Relaxed structures: HfO2

Films of HfO2 with (110) faces were cut to different thicknesses. Each has the bulk's composition, and bare surfaces. The in-plane lattice was held at the bulk's, and all atoms relaxed.

The (110) surface of HfO2 (I41/amd), 4.2 Å film, relaxed in PBE (GPAW):
9
Lattice="5.6989 0 0 -2.8494 5.3092 0 0 0 15.8323" pbc="T T F"
O 2.996 1.977 6.441
O -0.146 3.332 6.441
Hf 2.849 0 6.63
O 4.274 0.254 7.916
Hf -1.425 2.655 7.916
O -1.425 5.055 7.916
Hf 0 0 9.203
O -0.146 1.977 9.391
O 2.996 3.332 9.391

The (110) surface of HfO2 (I41/amd), 5.7 Å film, relaxed in PBE (GPAW):
12
Lattice="5.6989 0 0 -2.8494 5.3092 0 0 0 17.2484" pbc="T T F"
O 2.964 1.905 6.308
O -0.114 3.405 6.308
Hf 2.849 0 6.854
Hf -1.425 2.655 7.632
O 4.321 0.445 8.059
O -1.472 4.864 8.059
O -0.047 2.209 9.189
O 2.896 3.1 9.189
Hf 0 0 9.616
Hf 1.425 2.655 10.394
O 1.31 0.75 10.94
O 1.539 4.559 10.94

The (110) surface of HfO2 (I41/amd), 7.1 Å film, relaxed in PBE (GPAW):
15
Lattice="5.6989 0 0 -2.8494 5.3092 0 0 0 18.6645" pbc="T T F"
O 2.953 1.973 6.376
O -0.104 3.336 6.376
Hf 2.849 0 6.693
Hf -1.425 2.655 7.768
O 4.314 0.427 7.903
O -1.464 4.882 7.903
Hf 0 0 9.332
O 0 2.13 9.332
O 2.849 3.179 9.332
O 1.385 0.427 10.762
O 1.464 4.882 10.762
Hf 1.425 2.655 10.897
Hf 2.849 0 11.971
O 2.745 1.973 12.288
O 0.104 3.336 12.288
